Relaxed structures: NaOH

A uniaxial stress strained NaOH along [100]. Positive strain is tensile. The atoms and the rest of the lattice relaxed, so that the only stress is the imposed one.

NaOH (P21/m), relaxed in PBE+D3(BJ) (SIESTA):
{"group": "P2_1/m", "cell": {"a": 3.4, "b": 3.378, "c": 5.532, "beta": 105.83}, "sites": [["H", "2e", 0.4755, 0.25, 0.4279], ["Na", "2e", 0.1709, 0.25, 0.8121], ["O", "2e", 0.3458, 0.25, 0.2463]]}

NaOH (P21/m), -1% uniaxial strain along [100], relaxed in PBE (VASP):
{"group": "P2_1/m", "cell": {"a": 3.402, "b": 3.428, "c": 5.99, "beta": 106.31}, "sites": [["H", "2e", 0.0482, 0.75, 0.5991], ["Na", "2e", 0.3356, 0.75, 0.1745], ["O", "2e", 0.1372, 0.75, 0.7683]]}

NaOH (P21/m), -1% uniaxial strain along [100], relaxed in PBE+D3(BJ) (SIESTA):
{"group": "P2_1/m", "cell": {"a": 3.369, "b": 3.389, "c": 5.516, "beta": 105.29}, "sites": [["H", "2e", 0.0212, 0.75, 0.5731], ["Na", "2e", 0.3258, 0.75, 0.188], ["O", "2e", 0.1596, 0.75, 0.7534]]}

NaOH (P21/m), -2% uniaxial strain along [100], relaxed in PBE (VASP):
{"group": "P2_1/m", "cell": {"a": 3.367, "b": 3.437, "c": 6.008, "beta": 106.14}, "sites": [["H", "2e", 0.0488, 0.75, 0.6002], ["Na", "2e", 0.3356, 0.75, 0.1741], ["O", "2e", 0.1369, 0.75, 0.7688]]}

NaOH (P21/m), -2% uniaxial strain along [100], relaxed in PBE+D3(BJ) (SIESTA):
{"group": "P2_1/m", "cell": {"a": 3.337, "b": 3.406, "c": 5.469, "beta": 104.58}, "sites": [["H", "2e", 0.4843, 0.75, 0.4264], ["Na", "2e", 0.1811, 0.75, 0.8108], ["O", "2e", 0.3304, 0.75, 0.2481]]}

NaOH (P21/m), -3% uniaxial strain along [100], relaxed in PBE (VASP) (doubtful):
{"group": "P2_1/m", "cell": {"a": 3.333, "b": 3.445, "c": 6.021, "beta": 105.93}, "sites": [["H", "2e", 0.0482, 0.75, 0.6012], ["Na", "2e", 0.3354, 0.75, 0.1737], ["O", "2e", 0.1373, 0.75, 0.7692]]}

NaOH (P21/m), -3% uniaxial strain along [100], other dimensions held, relaxed in PBE (VASP):
{"group": "P2_1/m", "cell": {"a": 3.333, "b": 3.421, "c": 5.952, "beta": 105.91}, "sites": [["H", "2e", 0.0453, 0.75, 0.5966], ["Na", "2e", 0.3351, 0.75, 0.1755], ["O", "2e", 0.1381, 0.75, 0.7665]]}

NaOH (P21/m), -3% uniaxial strain along [100], other dimensions held, relaxed in PBE+D3(BJ) (SIESTA):
{"group": "P2_1/m", "cell": {"a": 3.301, "b": 3.373, "c": 5.588, "beta": 106.66}, "sites": [["H", "2e", 0.4571, 0.75, 0.4286], ["Na", "2e", 0.1536, 0.75, 0.8136], ["O", "2e", 0.3765, 0.75, 0.2456]]}
